Relaxed structures: TaCo2

In TaCo2, one Ta atom in 8 was replaced by Ru or Pt. All runs used one cell of 24 atoms, in which the atoms and the lattice relaxed.

Ru substituting for Ta in TaCo2 (Fd-3m), 1 in 8, spin-polarized, relaxed in r2SCAN (VASP):
{"group": "P-43m", "cell": {"a": 6.726}, "sites": [["Co", "4e", 0.1249, 0.1249, 0.1249], ["Co", "12i", 0.1252, 0.3755, 0.3755], ["Ru", "1b", 0.5, 0.5, 0.5], ["Ta", "3d", 0, 0, 0.5], ["Ta", "4e", 0.2635, 0.2635, 0.7365]]}

Ru substituting for Ta in TaCo2 (Fd-3m), 1 in 8, spin-polarized, relaxed in PBEsol (VASP):
{"group": "P-43m", "cell": {"a": 6.615}, "sites": [["Co", "4e", 0.1232, 0.1232, 0.1232], ["Co", "12i", 0.1235, 0.3727, 0.3727], ["Ru", "1b", 0.5, 0.5, 0.5], ["Ta", "3d", 0, 0, 0.5], ["Ta", "4e", 0.2639, 0.2639, 0.7361]]}

Pt substituting for Ta in TaCo2 (Fd-3m), 1 in 8, spin-polarized, relaxed in r2SCAN (VASP):
{"group": "P-43m", "cell": {"a": 6.739}, "sites": [["Co", "4e", 0.1247, 0.1247, 0.1247], ["Co", "12i", 0.1258, 0.376, 0.376], ["Pt", "1b", 0.5, 0.5, 0.5], ["Ta", "3d", 0, 0, 0.5], ["Ta", "4e", 0.259, 0.259, 0.741]]}

Pt substituting for Ta in TaCo2 (Fd-3m), 1 in 8, spin-polarized, relaxed in PBEsol (VASP):
{"group": "P-43m", "cell": {"a": 6.623}, "sites": [["Co", "4e", 0.1233, 0.1233, 0.1233], ["Co", "12i", 0.1223, 0.3716, 0.3716], ["Pt", "1b", 0.5, 0.5, 0.5], ["Ta", "3d", 0, 0, 0.5], ["Ta", "4e", 0.2615, 0.2615, 0.7385]]}
